Relaxed structures: Fe4Co3Ni

One point defect at a time was put into Fe4Co3Ni: Fe vacancy (next to 6 Co and 2 Ni); Co vacancy (14-fold site); Co-on-Ni antisite. The perfect cell has 32 atoms. Its lattice was held, and the atoms relaxed.

Fe4Co3Ni (Pmmm), spin-polarized, relaxed in r2SCAN+rVV10:
{"group": "Pmmm", "cell": {"a": 2.867, "b": 3.977, "c": 7.953}, "sites": [["Co", "1h", 0.5, 0.5, 0.5], ["Co", "2s", 0.5, 0, 0.2474], ["Fe", "1a", 0, 0, 0], ["Fe", "1c", 0, 0, 0.5], ["Fe", "2r", 0, 0.5, 0.2519], ["Ni", "1f", 0.5, 0.5, 0]]}

A neutral Fe vacancy (next to 6 Co and 2 Ni) in Fe4Co3Ni (Pmmm), 32-atom cell, spin-polarized, relaxed in r2SCAN:
{"group": "Fmm2", "cell": {"a": 7.982, "b": 11.504, "c": 15.963}, "sites": [["Co", "8c", 0, 0.1248, 0.0005], ["Co", "8c", 0, 0.1266, 0.4995], ["Co", "16e", 0.2494, 0.1245, 0.374], ["Co", "16e", 0.2499, 0.1248, 0.1263], ["Fe", "4a", 0, 0, 0.1238], ["Fe", "4a", 0, 0, 0.6208], ["Fe", "4a", 0, 0, 0.8774], ["Fe", "8b", 0.25, 0.25, 0.251], ["Fe", "8b", 0.25, 0.25, 0.4992], ["Fe", "8c", 0, 0.2494, 0.875], ["Fe", "8c", 0, 0.2496, 0.6251], ["Fe", "8d", 0.2469, 0, 0.2517], ["Fe", "8d", 0.247, 0, 0.4987], ["Ni", "8c", 0, 0.1176, 0.7487], ["Ni", "8c", 0, 0.1209, 0.2513]]}

A neutral Fe vacancy (next to 6 Co and 2 Ni) in Fe4Co3Ni (Pmmm), 32-atom cell, spin-polarized, relaxed in PBEsol:
{"group": "Fmm2", "cell": {"a": 7.842, "b": 11.456, "c": 15.671}, "sites": [["Co", "8c", 0, 0.1243, 0.0009], ["Co", "8c", 0, 0.1272, 0.4974], ["Co", "16e", 0.2458, 0.123, 0.3743], ["Co", "16e", 0.2488, 0.1247, 0.6258], ["Fe", "4a", 0, 0, 0.1256], ["Fe", "4a", 0, 0, 0.6179], ["Fe", "4a", 0, 0, 0.8767], ["Fe", "8b", 0.25, 0.25, 0.2507], ["Fe", "8b", 0.25, 0.25, 0.499], ["Fe", "8c", 0, 0.2451, 0.8729], ["Fe", "8c", 0, 0.2476, 0.1276], ["Fe", "8d", 0.2474, 0, 0.4988], ["Fe", "8d", 0.2486, 0, 0.2506], ["Ni", "8c", 0, 0.1157, 0.2577], ["Ni", "8c", 0, 0.1163, 0.7462]]}

A neutral Co vacancy (14-fold site) in Fe4Co3Ni (Pmmm), 32-atom cell, spin-polarized, relaxed in r2SCAN (doubtful: the result may have an error that comes from the set-up or the analysis):
{"group": "Fmm2", "cell": {"a": 7.982, "b": 11.504, "c": 15.963}, "sites": [["Co", "4a", 0, 0, 0.2516], ["Co", "4a", 0, 0, 0.7498], ["Co", "4a", 0, 0, 0.9986], ["Co", "8b", 0.25, 0.25, 0.1243], ["Co", "8c", 0, 0.2467, 0.9989], ["Co", "8c", 0, 0.2492, 0.2514], ["Co", "8d", 0.2482, 0, 0.126], ["Fe", "8c", 0, 0.1179, 0.3802], ["Fe", "8c", 0, 0.1221, 0.6212], ["Fe", "8c", 0, 0.1252, 0.1246], ["Fe", "8c", 0, 0.1268, 0.8748], ["Fe", "16e", 0.2412, 0.1213, 0.501], ["Fe", "16e", 0.2498, 0.1258, 0.249], ["Ni", "8b", 0.25, 0.25, 0.3759], ["Ni", "8d", 0.2415, 0, 0.8734]]}

A neutral Co vacancy (14-fold site) in Fe4Co3Ni (Pmmm), 32-atom cell, spin-polarized, relaxed in PBEsol (doubtful: the result may have an error that comes from the set-up or the analysis):
{"group": "Fmm2", "cell": {"a": 7.842, "b": 11.456, "c": 15.671}, "sites": [["Co", "4a", 0, 0, 0.2532], ["Co", "4a", 0, 0, 0.7491], ["Co", "4a", 0, 0, 0.9986], ["Co", "8b", 0.25, 0.25, 0.1238], ["Co", "8c", 0, 0.2433, 0.9992], ["Co", "8c", 0, 0.2489, 0.2522], ["Co", "8d", 0.2473, 0, 0.1269], ["Fe", "8c", 0, 0.1193, 0.3823], ["Fe", "8c", 0, 0.1219, 0.6202], ["Fe", "8c", 0, 0.1247, 0.1249], ["Fe", "8c", 0, 0.1259, 0.8749], ["Fe", "16e", 0.2376, 0.1193, 0.5002], ["Fe", "16e", 0.25, 0.1267, 0.2489], ["Ni", "8b", 0.25, 0.25, 0.3766], ["Ni", "8d", 0.2426, 0, 0.871]]}

A neutral Co-on-Ni antisite in Fe4Co3Ni (Pmmm), 32-atom cell, spin-polarized, relaxed in r2SCAN:
{"group": "Fmmm", "cell": {"a": 7.982, "b": 11.504, "c": 15.963}, "sites": [["Co", "4a", 0, 0, 0], ["Co", "8c", 0, 0.25, 0.25], ["Co", "8i", 0, 0, 0.2507], ["Co", "16j", 0.25, 0.25, 0.1237], ["Co", "16n", 0.248, 0, 0.3756], ["Fe", "16k", 0.25, 0.1252, 0.25], ["Fe", "16m", 0, 0.1232, 0.1263], ["Fe", "16m", 0, 0.1263, 0.3749], ["Fe", "16o", 0.2479, 0.1242, 0.5], ["Ni", "4b", 0, 0, 0.5], ["Ni", "8h", 0, 0.2424, 0]]}

A neutral Co-on-Ni antisite in Fe4Co3Ni (Pmmm), 32-atom cell, spin-polarized, relaxed in PBEsol:
{"group": "Fmmm", "cell": {"a": 7.842, "b": 11.456, "c": 15.671}, "sites": [["Co", "4a", 0, 0, 0], ["Co", "8c", 0, 0.25, 0.25], ["Co", "8i", 0, 0, 0.2509], ["Co", "16j", 0.25, 0.25, 0.1234], ["Co", "16n", 0.248, 0, 0.3756], ["Fe", "16k", 0.25, 0.1251, 0.25], ["Fe", "16m", 0, 0.1234, 0.1261], ["Fe", "16m", 0, 0.126, 0.375], ["Fe", "16o", 0.2484, 0.1241, 0.5], ["Ni", "4b", 0, 0, 0.5], ["Ni", "8h", 0, 0.245, 0]]}

A neutral Co-on-Ni antisite in Fe4Co3Ni (Pmmm), 32-atom cell, spin-polarized, relaxed in r2SCAN+rVV10:
{"group": "Fmmm", "cell": {"a": 7.954, "b": 11.468, "c": 15.906}, "sites": [["Co", "4a", 0, 0, 0], ["Co", "8c", 0, 0.25, 0.25], ["Co", "8i", 0, 0, 0.2506], ["Co", "16j", 0.25, 0.25, 0.1237], ["Co", "16n", 0.2482, 0, 0.3756], ["Fe", "16k", 0.25, 0.1252, 0.25], ["Fe", "16m", 0, 0.1234, 0.1263], ["Fe", "16m", 0, 0.1262, 0.3748], ["Fe", "16o", 0.248, 0.1243, 0.5], ["Ni", "4b", 0, 0, 0.5], ["Ni", "8h", 0, 0.2427, 0]]}
